Monoclinic Bi3AsSe2 from first principles

The starting structure is a calculated one from the Alexandria database (agm003435286).

Method
We optimised the atoms and lattice with plane-wave r2SCAN in our DFT code, keeping the symmetry. We then ran the hybrid HISS (our DFT code) on the result. For comparison we relaxed it with PBEsol (our DFT code) and the machine-learned potential PET-OMat-S.

Computing times, on virtual CPUs of a shared AMD EPYC server
Method | k-points | One run
r2SCAN (our DFT code) | 6×6×5 | 91 s on 2 CPUs
r2SCAN (VASP) | 6×6×5 | not given
PBEsol (our DFT code) | 6×6×5 | 95 s on 1 CPU
HSE06 (our DFT code) | 6×6×5 | 86 s on 16 CPUs
HISS (our DFT code) | 6×6×5 | 61 s on 16 CPUs
PET-OMat-S | n/a | under 1 s on 1 CPU
One run is the wall time to compute the 12-atom cell from scratch, at fixed geometry with those k-points, plus any analysis of its bands, orbitals and charges, which differs between methods.

HISS tends to make a metal's bands too wide and its moments too large, so a GGA is often nearer to measurement. HISS is a doubly range-separated hybrid on PBE, with exact exchange only at middle range. The density of states is a broadened average over interpolated bands, and can be 20% or more from the value at the Fermi level itself.

Structure
The crystal is monoclinic (C2/c). Its primitive cell in POSCAR format:
Bi3AsSe2
1.0
3.5226 -6.9671 0.006
3.5226 6.9671 0.006
-3.0017 0 6.7933
As Se Bi
2 4 6
Direct
0.0809 0.9191 0.75
0.9191 0.0809 0.25
0.7555 0.2445 0.75
0.2445 0.7555 0.25
0.4164 0.5836 0.75
0.5836 0.4164 0.25
0 0.5 0.5
0.5 0 0
0.1613 0.3166 0.9998
0.8387 0.6834 0.0002
0.6834 0.8387 0.5002
0.3166 0.1613 0.4998

Properties
Property | r2SCAN | PBEsol | PET-OMat-S | HISS
Formation energy (eV/atom) | −0.107 | −0.145 | −0.110 | n/a
Volume per atom (Å³) | 27.81 | 26.93 | 28.12 | n/a
Bulk modulus (GPa) | n/a | n/a | 48 | n/a
Density of states within 0.4 eV of E_F (states/eV per atom) | 0.50 | 0.49 | n/a | 0.45
Highest phonon at Γ (cm⁻¹) | n/a | 151 | 147 | n/a

It has no band gap in r2SCAN, and the states at the Fermi level are mainly Bi p. It has none in HSE06 or HISS either.

Stability
At 0 K, PBEsol finds almost no stiffness against one strain.